Relaxed structures: PdGe

Films of PdGe with (001) faces were cut to different thicknesses. Each has the bulk's composition, and bare surfaces. The in-plane lattice was held at the bulk's, and all atoms relaxed.

The (001) surface of PdGe (Pnma), 6.3 Å film, relaxed in PBE (GPAW):
8
Lattice="5.8705 0 0 0 3.5555 0 0 0 18.3696" pbc="T T F"
Ge 4.763 2.667 6.608
Pd 3.075 0.889 7.376
Pd 0.007 0.889 7.992
Ge 1.783 2.667 8.584
Ge 4.088 0.889 9.786
Pd 5.864 2.667 10.377
Pd 2.795 2.667 10.994
Ge 1.107 0.889 11.762
